Relaxed structures: Ga3AlN4

In Ga3AlN4, one Al atom in 4 was replaced by Si or Pb. All runs used one cell of 32 atoms, in which the atoms and the lattice relaxed.

Si substituting for Al in Ga3AlN4 (P-43m), 1 in 4, relaxed in r2SCAN (VASP):
{"group": "I-43m", "cell": {"a": 8.94}, "sites": [["Al", "6b", 0, 0, 0.5], ["Ga", "24g", 0.0018, 0.2499, 0.7501], ["N", "8c", 0.1149, 0.1149, 0.1149], ["N", "24g", 0.1219, 0.3771, 0.3771], ["Si", "2a", 0, 0, 0]]}

Si substituting for Al in Ga3AlN4 (P-43m), 1 in 4, relaxed in PBEsol (Quantum ESPRESSO):
{"group": "I-43m", "cell": {"a": 8.935}, "sites": [["Al", "6b", 0, 0, 0.5], ["Ga", "24g", 0.0018, 0.2498, 0.7502], ["N", "8c", 0.1152, 0.1152, 0.1152], ["N", "24g", 0.1222, 0.3768, 0.3768], ["Si", "2a", 0, 0, 0]]}

Pb substituting for Al in Ga3AlN4 (P-43m), 1 in 4, spin-polarized, relaxed in r2SCAN (VASP):
{"group": "I-43m", "cell": {"a": 9.066}, "sites": [["Al", "6b", 0, 0, 0.5], ["Ga", "24g", 0.0001, 0.2549, 0.2549], ["N", "8c", 0.1434, 0.1434, 0.8566], ["N", "24g", 0.1194, 0.1194, 0.377], ["Pb", "2a", 0, 0, 0]]}

Pb substituting for Al in Ga3AlN4 (P-43m), 1 in 4, spin-polarized, relaxed in PBEsol (Quantum ESPRESSO):
{"group": "I-43m", "cell": {"a": 9.06}, "sites": [["Al", "6b", 0, 0, 0.5], ["Ga", "24g", 0.0004, 0.2548, 0.2548], ["N", "8c", 0.142, 0.142, 0.858], ["N", "24g", 0.1199, 0.1199, 0.3768], ["Pb", "2a", 0, 0, 0]]}
